Trigonal Ga4AlNP4 from first principles

The starting structure is that of GaP (F-43m), with 1/5 of the P replaced by N and 1/5 of the Ga replaced by Al in one ordered arrangement.

How was it computed?
Structure relaxed by r2SCAN in the program VASP. Also run on that structure: the hybrid PBEsol0 (VASP).

Computing times, on virtual CPUs of a shared Intel Xeon server
Method | k-points | One run
r2SCAN (VASP) | 8×8×8 | 4.3 min on 4 CPUs
r2SCAN+rVV10 (VASP) | 8×8×8 | 15 min on 2 CPUs
PBEsol0 (VASP) | 4×4×4 | 12 min on 16 CPUs
One run is the wall time to compute the 10-atom cell from scratch, at fixed geometry with those k-points, plus any analysis of its bands, orbitals and charges, which differs between methods.

A machine-learned potential finds that this structure, once disturbed, distorts and gains at least 43 meV per atom. The formation energy's elemental references include orthorhombic P.

Where are the atoms?
The crystal is trigonal (R3m). Its primitive cell in JSON:
{"lattice_angstrom": [[-3.714, 0.0, 0.0], [1.857, -3.2164, 0.0], [1.857, 1.0721, 15.2487]], "species": ["N", "Al", "P", "P", "P", "P", "Ga", "Ga", "Ga", "Ga"], "fractional": [[0.4998, 0.7499, 0.2496], [0.8128, 0.4064, 0.2192], [0.9036, 0.9518, 0.8554], [0.0972, 0.5486, 0.6457], [0.2908, 0.1454, 0.4363], [0.71, 0.355, 0.065], [0.0063, 0.0032, 0.0095], [0.1999, 0.6, 0.7999], [0.3935, 0.1967, 0.5902], [0.5861, 0.7931, 0.3792]]}

What does the calculation predict?
Property | Method and value
Band gap (eV) | r2SCAN gives 0.61, PBEsol0 gives 1.54
Formation energy (eV/atom) | r2SCAN gives −0.494
Volume per atom (Å³) | r2SCAN gives 18.22
Harmonic-mean electron mass (m_e) | r2SCAN gives 0.174

In r2SCAN the gap is direct; the valence edge is mainly P p. The tight-binding model GFN1-xTB disagrees on the volume per atom, giving 20.47 Å³. PBEsol in the program VASP disagrees on the band gap, giving 0.17 eV.

What is known of its stability?
At 0 K, the machine-learned potential PET-OMat-S finds no imaginary vibration in a supercell of 40 atoms.